Tetragonal PbMoO2S from first principles

This crystal was built from SrTiO2S (P4/mmm; itself made from SrTiO3 by substitution) by replacing Ti by Mo, then replacing Sr by Pb.

PBEsol: plane-wave DFT (VASP), gave the structure
MACE-MPA-0: machine-learned potential, relaxed for itself

Computing times, on virtual CPUs of a shared server
Method | k-points | One run
PBEsol (VASP) | 10×10×8 | 1.9 min on 1 CPU
r2SCAN (VASP) | 10×10×8 | 2.4 min on 2 CPUs
MACE-MPA-0 | n/a | under 1 s on 1 CPU
One run is the wall time to compute the 5-atom cell from scratch, at fixed geometry with those k-points, plus any analysis of its bands, orbitals and charges, which differs between methods.

A machine-learned potential finds that this structure, once disturbed, distorts and gains at least 55 meV per atom. The density of states is a broadened average over interpolated bands, and can be 20% or more from the value at the Fermi level itself. The formation energy's elemental references include the S8 molecule.

The crystal is tetragonal (P4/mmm). Its primitive cell in POSCAR format:
PbMoO2S
1.0
3.9541 0 0
0 3.9541 0
0 0 4.8999
O S Mo Pb
2 1 1 1
Direct
0 0.5 0.5
0.5 0 0.5
0.5 0.5 0
0.5 0.5 0.5
0 0 0

Formation energy (eV/atom): PBEsol gives −1.185
Volume per atom (Å³): PBEsol gives 15.32, MACE-MPA-0 gives 17.39
Bulk modulus (GPa): MACE-MPA-0 gives 105
Density of states at E_F (states/eV per atom): PBEsol gives 0.54

It has no band gap in PBEsol, and the states at the Fermi level are mainly Mo d.

At 0 K, MACE-MPA-0 finds it unstable, with imaginary vibration at the zone centre (down to 128i cm⁻¹).